Computed properties of Nb3Cr3Ge2 (R32)

This crystal was built from Cr3Ge (Pm-3n) by replacing 50% of the Cr by Mo in an ordered pattern, then replacing Mo by Nb.

We optimised the atoms and lattice with plane-wave PBEsol in VASP, keeping the symmetry. We then ran r2SCAN (GPAW) on the result. For comparison we relaxed it with the machine-learned potential PET-OMat-S and MS-B86bl (VASP).

Computing times, on virtual CPUs of a shared Intel Xeon server
Method | k-points | One run
PBEsol (VASP) | 8×8×8 | not given
r2SCAN (GPAW) | 8×8×8 | 3.3 min on 6 CPUs
MS-B86bl (VASP) | 8×8×8 | not given
PET-OMat-S | n/a | under 1 s on 1 CPU
One run is the wall time to compute the 8-atom cell from scratch, at fixed geometry with those k-points, plus any analysis of its bands, orbitals and charges, which differs between methods.

The properties listed below are for a state with no moment on Cr. MS-B86bl is a meta-GGA “made simple”, meant for molecules on metals. The density of states is a broadened average over interpolated bands, and can be 20% or more from the value at the Fermi level itself.

The crystal is trigonal (R32). Its primitive cell in extended XYZ format, in Å:
8
Lattice="4.8373 -0.0001 -0.0001 -0.0001 4.8373 -0.0001 -0.0001 -0.0001 4.8373" pbc="T T T"
Cr 1.209 4.835 2.421
Cr 2.421 1.209 4.835
Cr 4.835 2.421 1.209
Nb 3.628 0.001 2.417
Nb 2.417 3.628 0.001
Nb 0.001 2.417 3.628
Ge 0.039 0.039 0.039
Ge 2.38 2.38 2.38

Property | PBEsol | PET-OMat-S | r2SCAN | MS-B86bl
Formation energy (eV/atom) | −0.211 | −0.107 | n/a | −0.140
Volume per atom (Å³) | 14.15 | 14.72 | n/a | 14.39
Bulk modulus (GPa) | n/a | 185 | n/a | n/a
Density of states at E_F (states/eV per atom) | 0.54 | n/a | 0.48 | 0.51

It has no band gap in PBEsol, and the states at the Fermi level are mainly Cr d.

At 0 K, PET-OMat-S finds no imaginary vibration in a supercell of 64 atoms.